Relaxed structures: NbAl3

The amount of Cd in NbAl3 was varied, by putting it in place of one Nb atom in cells of 64, 36 and 20 atoms. In each cell the atoms and the lattice relaxed.

Cd substituting for Nb in NbAl3 (I4/mmm), 6.25% Cd, relaxed in r2SCAN:
{"group": "I4/mmm", "cell": {"a": 10.905, "c": 17.096}, "sites": [["Al", "4d", 0, 0.5, 0.25], ["Al", "4e", 0, 0, 0.2476], ["Al", "8f", 0.25, 0.25, 0.25], ["Al", "8i", 0, 0.2547, 0], ["Al", "8j", 0, 0.2496, 0.5], ["Al", "16m", 0.1248, 0.1248, 0.3742], ["Al", "16m", 0.1291, 0.1291, 0.1264], ["Al", "32o", 0.1238, 0.3748, 0.3752], ["Cd", "2a", 0, 0, 0], ["Nb", "2b", 0, 0, 0.5], ["Nb", "4c", 0, 0.5, 0], ["Nb", "8h", 0.2492, 0.2492, 0.5], ["Nb", "16n", 0, 0.2492, 0.2484]]}

Cd substituting for Nb in NbAl3 (I4/mmm), 6.25% Cd, relaxed in PBEsol:
{"group": "I4/mmm", "cell": {"a": 10.878, "c": 17.076}, "sites": [["Al", "4d", 0, 0.5, 0.25], ["Al", "4e", 0, 0, 0.2476], ["Al", "8f", 0.25, 0.25, 0.25], ["Al", "8i", 0, 0.2545, 0], ["Al", "8j", 0, 0.2496, 0.5], ["Al", "16m", 0.1247, 0.1247, 0.3742], ["Al", "16m", 0.1292, 0.1292, 0.1264], ["Al", "32o", 0.1237, 0.3748, 0.3752], ["Cd", "2a", 0, 0, 0], ["Nb", "2b", 0, 0, 0.5], ["Nb", "4c", 0, 0.5, 0], ["Nb", "8h", 0.2491, 0.2491, 0.5], ["Nb", "16n", 0, 0.249, 0.2482]]}

Cd substituting for Nb in NbAl3 (I4/mmm), 6.25% Cd, relaxed in HSE06:
{"group": "I4/mmm", "cell": {"a": 10.892, "c": 17.115}, "sites": [["Al", "4d", 0, 0.5, 0.25], ["Al", "4e", 0, 0, 0.2473], ["Al", "8f", 0.25, 0.25, 0.25], ["Al", "8i", 0, 0.2558, 0], ["Al", "8j", 0, 0.2495, 0.5], ["Al", "16m", 0.1248, 0.1248, 0.3742], ["Al", "16m", 0.1293, 0.1293, 0.1268], ["Al", "32o", 0.1237, 0.3749, 0.3752], ["Cd", "2a", 0, 0, 0], ["Nb", "2b", 0, 0, 0.5], ["Nb", "4c", 0, 0.5, 0], ["Nb", "8h", 0.2495, 0.2495, 0.5], ["Nb", "16n", 0, 0.2492, 0.2483]]}

Cd substituting for Nb in NbAl3 (I4/mmm), 11.1% Cd, relaxed in r2SCAN:
{"group": "I4/mmm", "cell": {"a": 11.614, "c": 8.533}, "sites": [["Al", "2b", 0, 0, 0.5], ["Al", "4d", 0, 0.5, 0.25], ["Al", "8h", 0.1705, 0.1705, 0], ["Al", "8j", 0, 0.3337, 0.5], ["Al", "16k", 0.1667, 0.3333, 0.25], ["Al", "16n", 0, 0.1706, 0.2514], ["Cd", "2a", 0, 0, 0], ["Nb", "8h", 0.1644, 0.1644, 0.5], ["Nb", "8i", 0, 0.3347, 0]]}

Cd substituting for Nb in NbAl3 (I4/mmm), 11.1% Cd, relaxed in PBEsol:
{"group": "I4/mmm", "cell": {"a": 11.588, "c": 8.521}, "sites": [["Al", "2b", 0, 0, 0.5], ["Al", "4d", 0, 0.5, 0.25], ["Al", "8h", 0.1704, 0.1704, 0], ["Al", "8j", 0, 0.3337, 0.5], ["Al", "16k", 0.1667, 0.3333, 0.25], ["Al", "16n", 0, 0.1708, 0.2514], ["Cd", "2a", 0, 0, 0], ["Nb", "8h", 0.1642, 0.1642, 0.5], ["Nb", "8i", 0, 0.3349, 0]]}

Cd substituting for Nb in NbAl3 (I4/mmm), 11.1% Cd, relaxed in HSE06:
{"group": "I4/mmm", "cell": {"a": 11.604, "c": 8.546}, "sites": [["Al", "2b", 0, 0, 0.5], ["Al", "4d", 0, 0.5, 0.25], ["Al", "8h", 0.1712, 0.1712, 0], ["Al", "8j", 0, 0.3338, 0.5], ["Al", "16k", 0.1667, 0.3333, 0.25], ["Al", "16n", 0, 0.1708, 0.252], ["Cd", "2a", 0, 0, 0], ["Nb", "8h", 0.1642, 0.1642, 0.5], ["Nb", "8i", 0, 0.3345, 0]]}

Cd substituting for Nb in NbAl3 (I4/mmm), 20% Cd, relaxed in r2SCAN:
{"group": "I4/m", "cell": {"a": 8.731, "c": 8.475}, "sites": [["Al", "2b", 0, 0, 0.5], ["Al", "4d", 0, 0.5, 0.25], ["Al", "8h", 0.0969, 0.3065, 0], ["Al", "16i", 0.1013, 0.7942, 0.2511], ["Cd", "2a", 0, 0, 0], ["Nb", "8h", 0.1016, 0.2921, 0.5]]}

Cd substituting for Nb in NbAl3 (I4/mmm), 20% Cd, relaxed in PBEsol:
{"group": "I4/m", "cell": {"a": 8.719, "c": 8.455}, "sites": [["Al", "2b", 0, 0, 0.5], ["Al", "4d", 0, 0.5, 0.25], ["Al", "8h", 0.0963, 0.3069, 0], ["Al", "16i", 0.1013, 0.7941, 0.251], ["Cd", "2a", 0, 0, 0], ["Nb", "8h", 0.1016, 0.2907, 0.5]]}

Cd substituting for Nb in NbAl3 (I4/mmm), 20% Cd, relaxed in HSE06:
{"group": "I4/m", "cell": {"a": 8.73, "c": 8.493}, "sites": [["Al", "2b", 0, 0, 0.5], ["Al", "4d", 0, 0.5, 0.25], ["Al", "8h", 0.0969, 0.308, 0], ["Al", "16i", 0.1012, 0.794, 0.2519], ["Cd", "2a", 0, 0, 0], ["Nb", "8h", 0.1028, 0.2917, 0.5]]}
